Magnetic moments of Li3Cr4O8 (R-3m)

The starting structure is Materials Project mp-768634.

VASP relaxed the atoms and the lattice in PBE+U, with PBE PAW potentials (Li_sv, O, Cr_pv), a 520 eV cutoff, Gaussian smearing of 0.05 eV, U = 3.7 eV on Cr d and 4×4×4 k-points along the computed cell's own vectors. r2SCAN was run once at that geometry, with no U, from the same starting spins. Its potential for Cr has the 3p shell in the core. The spins are collinear and spin–orbit coupling is left out, so no moment has an orbital part. An atom's moment is the part within a sphere round it, so the atoms' moments needn't add up to the cell's. In a test, such moments on V to Ni lay typically 0.2 to 0.4 μB from measured ordered moments. In a test, a search of spin orders like the one below ended with antiparallel spins for three in four known antiferromagnets, and with parallel ones for seven in eight ferromagnets.

Computing times, on virtual CPUs of a shared server
Method | k-points | Work | Runs | Total CPU time
PBE+U (VASP) | 4×4×4 | 1 cell of 30 atoms, relaxed | 4 | 3.9 h
r2SCAN (VASP) | 4×4×4 | 1 cell of 30 atoms, fixed geometry | 1 | 90 min
A total includes any relaxation, mostly from another method's geometry, and further runs for band edges, spin states, other properties or references, whose cells and meshes can differ.

The PBE+U formation energy is against the pure elements, each relaxed by the same method but with no U on Cr. It includes the fitted corrections of Wang et al. (2021) that the Materials Project uses: −0.687 eV for each O and −1.999 eV for each Cr. In a test on known compounds, such values lay typically 0.05 eV per atom from measured enthalpies, and over 0.18 in one case of ten. It doesn't show whether the crystal is stable against other compounds.

Net spin moment of the 30-atom cell: PBE+U gives 22.00 μB, r2SCAN gives 22.00 μB
Formation energy: PBE+U gives −2.317 eV/atom
Volume: PBE+U gives 9.84 Å³ per atom

In PBE+U the state given has parallel spins, and a gap at the computed k-points. Its spins started with sizes of 4 μB on Cr. The crystal was first relaxed from a start with parallel spins, and two other patterns of signs were then tried at that geometry. The first state is the one given. The nearest other had antiparallel spins that don't cancel, with a net moment of 1.76 μB for this cell, and lay 117 meV per atom of Cr above it. An order that wasn't tried may lie lower. The relaxation kept the symmetry of the atoms and their starting spins. Any distortions of under 0.02 Å were then averaged out. The crystal started in the space group C2/m and ended in R-3m.

The crystal is trigonal (R-3m). Its 30-atom cell in POSCAR format:
Li3Cr4O8
1.0
5.1269 -2.96 0.0025
5.1269 2.96 0.0025
-3.4226 0 9.7207
Li O Cr
6 16 8
Direct
0.25 0.25 0.75
0.75 0.75 0.25
0.75 0.25 0.75
0.25 0.75 0.25
0.25 0.75 0.75
0.75 0.25 0.25
0.8705 0.8705 0.1115
0.3705 0.3705 0.6115
0.1295 0.1295 0.8885
0.6295 0.6295 0.3885
0.3763 0.8547 0.1074
0.8763 0.3547 0.6074
0.8547 0.3763 0.1074
0.3547 0.8763 0.6074
0.3763 0.3763 0.1074
0.8763 0.8763 0.6074
0.6237 0.6237 0.8926
0.1237 0.1237 0.3926
0.1453 0.6237 0.8926
0.6453 0.1237 0.3926
0.6237 0.1453 0.8926
0.1237 0.6453 0.3926
0.5 0.5 0
0 0 0.5
0.5 0 0.5
0 0.5 0.5
0 0 0
0 0.5 0
0.5 0 0
0.5 0.5 0.5

Spin moments in μB, in the same order of atoms:
PBE+U: 0.00 0.00 0.00 0.00 0.00 0.00 −0.02 −0.02 −0.02 −0.02 −0.04 −0.04 −0.04 −0.04 −0.04 −0.04 −0.04 −0.04 −0.04 −0.04 −0.04 −0.04 2.15 2.15 2.95 2.95 2.95 2.95 2.95 2.95
r2SCAN: 0.00 0.00 0.00 0.00 0.00 0.00 0.00 0.00 0.00 0.00 −0.02 −0.02 −0.02 −0.02 −0.02 −0.02 −0.02 −0.02 −0.02 −0.02 −0.02 −0.02 2.32 2.32 2.84 2.84 2.84 2.84 2.84 2.84